Relaxed structures: CsLaZr2O6

A uniaxial stress strained CsLaZr2O6 along [010]. Positive strain is tensile. Indices refer to the conventional cell of the ordered crystal (Amm2). The atoms and the rest of the lattice relaxed, so that the only stress is the imposed one.

CsLaZr2O6 (Amm2), -1% uniaxial strain along [010], relaxed in PBE:
{"group": "Amm2", "cell": {"a": 8.424, "b": 5.882, "c": 6.013}, "sites": [["Cs", "2a", 0, 0, 0.005], ["La", "2b", 0.5, 0, 0.9504], ["O", "2a", 0, 0, 0.5078], ["O", "2b", 0.5, 0, 0.5339], ["O", "8f", 0.2856, 0.2448, 0.766], ["Zr", "4c", 0.2504, 0, 0.4983]]}

CsLaZr2O6 (Amm2), -2% uniaxial strain along [010], relaxed in PBE:
{"group": "Amm2", "cell": {"a": 8.446, "b": 5.822, "c": 6.028}, "sites": [["Cs", "2a", 0, 0, 0.0056], ["La", "2b", 0.5, 0, 0.9498], ["O", "2a", 0, 0, 0.5079], ["O", "2b", 0.5, 0, 0.5332], ["O", "8f", 0.2855, 0.2448, 0.7657], ["Zr", "4c", 0.25, 0, 0.4992]]}

CsLaZr2O6 (Amm2), -3% uniaxial strain along [010], relaxed in PBE:
{"group": "Amm2", "cell": {"a": 8.469, "b": 5.763, "c": 6.044}, "sites": [["Cs", "2a", 0, 0, 0.0061], ["La", "2b", 0.5, 0, 0.9489], ["O", "2a", 0, 0, 0.508], ["O", "2b", 0.5, 0, 0.5325], ["O", "8f", 0.2854, 0.2448, 0.7655], ["Zr", "4c", 0.2496, 0, 0.5001]]}

CsLaZr2O6 (Amm2), -3% uniaxial strain along [010], other dimensions held, relaxed in PBE:
{"group": "Amm2", "cell": {"a": 8.403, "b": 5.763, "c": 5.999}, "sites": [["Cs", "2a", 0, 0, 0.0062], ["La", "2b", 0.5, 0, 0.9554], ["O", "2a", 0, 0, 0.5086], ["O", "2b", 0.5, 0, 0.5314], ["O", "8f", 0.2861, 0.2456, 0.7639], ["Zr", "4c", 0.2498, 0, 0.5004]]}
